Relaxed structures: Mg6In8Ga

One point defect at a time was put into Mg6In8Ga: In vacancy (next to 1 Ga, 7 In and 5 Mg); In interstitial. The perfect cell has 30 atoms. Its lattice was held, and the atoms relaxed.

Mg6In8Ga (R-3), relaxed in PBEsol:
{"group": "R-3", "cell": {"a": 8.187, "c": 18.234}, "sites": [["Ga", "3a", 0, 0, 0], ["In", "6c", 0, 0, 0.4145], ["In", "18f", 0.0418, 0.7827, 0.1286], ["Mg", "18f", 0.0199, 0.2596, 0.7068]]}

A neutral In vacancy (next to 1 Ga, 7 In and 5 Mg) in Mg6In8Ga (R-3), 30-atom cell, relaxed in PBEsol:
29
Lattice="-8.1866 0 0 -4.0933 7.0898 0 0 -4.7266 -12.1562" pbc="T T T"
Mg -6.258 -2.255 -11.58
Mg -3.384 -0.438 -11.574
Mg -3.182 -3.917 -11.277
In -8.339 0.016 -10.747
In -10.446 2.167 -9.933
In -0.729 -2.891 -9.775
In -5.476 0.726 -9.836
In -5.941 -2.177 -8.459
In -2.746 -0.738 -8.496
In -7.379 2.8 -8.337
In -8.106 -0.106 -7.464
Mg -10.149 2.308 -6.862
Mg -4.881 0.383 -6.793
Mg -5.161 4.135 -6.743
Ga -8.081 4.684 -6.091
Mg -7.147 1.837 -5.359
Mg -6.789 -1.758 -5.296
Mg -1.541 -0.046 -4.763
In -3.996 2.242 -4.653
In -9.386 3.123 -3.744
In -6.17 4.271 -3.736
In -4.463 -0.654 -3.551
In -7.096 1.442 -2.361
In -11.747 5.342 -2.394
In -4.07 2.225 -1.623
Mg -6.464 5.404 -0.987
Mg -9.259 2.815 -0.761
Mg -9.545 6.51 -0.705
Ga -0.221 0.064 -0.016

A neutral In interstitial in Mg6In8Ga (R-3), 30-atom cell, relaxed in PBEsol:
{"group": "R3", "cell": {"a": 8.187, "c": 36.469}, "sites": [["Ga", "3a", 0, 0, 0.4979], ["Ga", "3a", 0, 0, 0.9978], ["In", "3a", 0, 0, 0.2084], ["In", "3a", 0, 0, 0.2981], ["In", "3a", 0, 0, 0.3892], ["In", "3a", 0, 0, 0.705], ["In", "3a", 0, 0, 0.7963], ["In", "9b", 0.0316, 0.2948, 0.44], ["In", "9b", 0.0448, 0.264, 0.9352], ["In", "9b", 0.1004, 0.6959, 0.7312], ["In", "9b", 0.1191, 0.7091, 0.23], ["Mg", "9b", 0.0061, 0.7502, 0.6437], ["Mg", "9b", 0.0162, 0.7526, 0.1481], ["Mg", "9b", 0.0437, 0.3534, 0.0163], ["Mg", "9b", 0.0928, 0.4098, 0.5224]]}
